Relaxed structures: TiMnAu6

In TiMnAu6, every Ti atom was replaced by Hf or Ta. Each began in the structure of TiMnAu6, and the atoms and the lattice relaxed within its symmetry.

TiMnAu6 (C2/m), spin-polarized, relaxed in PBEsol (our DFT code):
{"group": "C2/m", "cell": {"a": 8.883, "b": 4.071, "c": 8.207, "beta": 117.61}, "sites": [["Au", "4i", 0.0024, 0.5, 0.248], ["Au", "4i", 0.248, 0.5, 0.6253], ["Au", "4i", 0.2493, 0, 0.8763], ["Mn", "2c", 0, 0, 0.5], ["Ti", "2a", 0, 0, 0]]}

TiMnAu6 (C2/m), spin-polarized, relaxed in BEEF-vdW (VASP):
{"group": "C2/m", "cell": {"a": 9.115, "b": 4.189, "c": 8.433, "beta": 117.59}, "sites": [["Au", "4i", 0.0026, 0.5, 0.2469], ["Au", "4i", 0.2485, 0.5, 0.6263], ["Au", "4i", 0.2496, 0, 0.8771], ["Mn", "2c", 0, 0, 0.5], ["Ti", "2a", 0, 0, 0]]}

TiMnAu6 (C2/m), spin-polarized, relaxed in HSE06 (our DFT code):
{"group": "C2/m", "cell": {"a": 9.19, "b": 4.087, "c": 8.124, "beta": 115.91}, "sites": [["Au", "4i", 0.0011, 0.5, 0.2488], ["Au", "4i", 0.2484, 0.5, 0.1218], ["Au", "4i", 0.2486, 0, 0.3726], ["Mn", "2c", 0, 0, 0.5], ["Ti", "2a", 0, 0, 0]]}

TiMnAu6 (C2/m), spin-polarized, relaxed in HSEsol (our DFT code):
{"group": "C2/m", "cell": {"a": 9.097, "b": 4.041, "c": 8.031, "beta": 115.94}, "sites": [["Au", "4i", 0.0012, 0.5, 0.2485], ["Au", "4i", 0.2488, 0.5, 0.1222], ["Au", "4i", 0.249, 0, 0.3729], ["Mn", "2c", 0, 0, 0.5], ["Ti", "2a", 0, 0, 0]]}

HfMnAu6 (C2/m), spin-polarized, relaxed in HSEsol (our DFT code):
{"group": "C2/m", "cell": {"a": 9.059, "b": 4.119, "c": 8.253, "beta": 117.26}, "sites": [["Au", "4i", 0.0008, 0.5, 0.2502], ["Au", "4i", 0.2493, 0.5, 0.6242], ["Au", "4i", 0.2497, 0, 0.8744], ["Hf", "2a", 0, 0, 0], ["Mn", "2c", 0, 0, 0.5]]}

TaMnAu6 (C2/m), spin-polarized, relaxed in PBEsol (our DFT code):
{"group": "C2/m", "cell": {"a": 8.792, "b": 4.162, "c": 8.274, "beta": 118.37}, "sites": [["Au", "4i", 0.003, 0.5, 0.2474], ["Au", "4i", 0.247, 0, 0.8739], ["Au", "4i", 0.2474, 0.5, 0.6242], ["Mn", "2c", 0, 0, 0.5], ["Ta", "2a", 0, 0, 0]]}

TaMnAu6 (C2/m), spin-polarized, relaxed in BEEF-vdW (VASP):
{"group": "C2/m", "cell": {"a": 9.005, "b": 4.275, "c": 8.473, "beta": 118.26}, "sites": [["Au", "4i", 0.0041, 0.5, 0.2458], ["Au", "4i", 0.2467, 0, 0.8754], ["Au", "4i", 0.2476, 0.5, 0.6258], ["Mn", "2c", 0, 0, 0.5], ["Ta", "2a", 0, 0, 0]]}

TaMnAu6 (C2/m), spin-polarized, relaxed in HSE06 (our DFT code):
{"group": "C2/m", "cell": {"a": 8.938, "b": 4.196, "c": 8.306, "beta": 117.67}, "sites": [["Au", "4i", 0.0045, 0.5, 0.2462], ["Au", "4i", 0.2478, 0, 0.8773], ["Au", "4i", 0.249, 0.5, 0.6277], ["Mn", "2c", 0, 0, 0.5], ["Ta", "2a", 0, 0, 0]]}

TaMnAu6 (C2/m), spin-polarized, relaxed in HSEsol (our DFT code):
{"group": "C2/m", "cell": {"a": 8.859, "b": 4.149, "c": 8.225, "beta": 117.67}, "sites": [["Au", "4i", 0.0041, 0.5, 0.247], ["Au", "4i", 0.248, 0, 0.8769], ["Au", "4i", 0.2489, 0.5, 0.6272], ["Mn", "2c", 0, 0, 0.5], ["Ta", "2a", 0, 0, 0]]}
